Relaxed structures: Ga2SeS

Hydrostatic pressure was applied to Ga2SeS. The atoms and the lattice relaxed at each pressure.

Ga2SeS (P-6m2), at 1 GPa, relaxed in PBE+D3(BJ) (VASP):
{"group": "P-6m2", "cell": {"a": 3.658, "c": 15.405}, "sites": [["Ga", "2g", 0, 0, 0.4212], ["Ga", "2i", "2/3", "1/3", 0.0792], ["S", "2g", 0, 0, 0.1473], ["Se", "2i", "2/3", "1/3", 0.3417]]}

Ga2SeS (P-6m2), at 2 GPa, relaxed in PBE+D3(BJ) (VASP):
{"group": "P-6m2", "cell": {"a": 3.638, "c": 15.214}, "sites": [["Ga", "2g", 0, 0, 0.4205], ["Ga", "2i", "2/3", "1/3", 0.0798], ["S", "2g", 0, 0, 0.1491], ["Se", "2i", "2/3", "1/3", 0.3399]]}

Ga2SeS (P-6m2), at 3 GPa, relaxed in PBE+D3(BJ) (VASP):
{"group": "P-6m2", "cell": {"a": 3.62, "c": 15.061}, "sites": [["Ga", "2g", 0, 0, 0.4201], ["Ga", "2i", "2/3", "1/3", 0.0804], ["S", "2g", 0, 0, 0.1505], ["Se", "2i", "2/3", "1/3", 0.3384]]}
